Al3Cu3SeS5 (P31m)

Al3Cu3SeS5 was built from ScCuSe2 (P3m1) by replacing 83.3% of the Se by S in an ordered pattern, then replacing Sc by Al.

How was it computed?
The geometry is from HSE06 (420 eV cutoff) under symmetry constraints. Values from r2SCAN and the machine-learned potential PET-OMat-S follow a separate relaxation.

Computing times, on virtual CPUs of a shared Intel Xeon server
Method | k-points | One run
HSE06 | 6×6×6 | 1.9 min on 8 CPUs
r2SCAN | 6×6×6 | 1.8 min on 1 CPU
r2SCAN+D3(BJ) | 6×6×6 | 1.9 min on 1 CPU
HISS | 3×3×3 | 2.4 min on 1 CPU
PET-OMat-S | n/a | under 1 s on 1 CPU
One run is the wall time to compute the 12-atom cell from scratch, at fixed geometry with those k-points, plus any analysis of its bands, orbitals and charges, which differs between methods. Semilocal runs correct the energies, forces and stresses of HISS for a coarse k-mesh, and a single run's time leaves them out.

The formation energy's elemental references include the S8 molecule.

Where are the atoms?
The crystal is trigonal (P31m). Its primitive cell in extended XYZ format, in Å:
12
Lattice="0 0 6.2878 0 6.1268 0 -5.306 -3.0634 0" pbc="T T T"
Al -0.016 2.051 2.586
Al -3.537 2.024 2.586
Al -1.753 -1.012 2.586
Cu -0.182 -0.105 6.007
Cu -3.537 0.21 6.007
Cu -1.586 2.958 6.007
S -0.004 -0.002 3.794
S -3.537 0.004 3.794
S -1.765 3.061 3.794
S -1.769 1.021 1.132
S 0 4.085 1.132
Se -3.537 -2.042 1.033

Al has 5 S at 2.35 to 2.50 and 1 Se at 2.58 Å; Cu has 3 S at 2.22 to 2.40 and 1 Se at 2.61 Å.

What does the calculation predict?
Property | HSE06 | r2SCAN | PET-OMat-S
Band gap (eV) | 2.18 | 1.36 | n/a
Formation energy (eV/atom) | −0.835 | −0.814 | −0.670
Volume per atom (Å³) | 17.03 | 16.90 | 17.18
Bulk modulus (GPa) | n/a | n/a | 86
Harmonic-mean electron mass (m_e) | 0.323 | 0.313 | n/a
Harmonic-mean hole mass (m_e) | 0.97 | n/a | n/a

In HSE06 the gap is indirect.

What is known of its stability?
At 0 K, PET-OMat-S finds no imaginary vibration at the zone centre.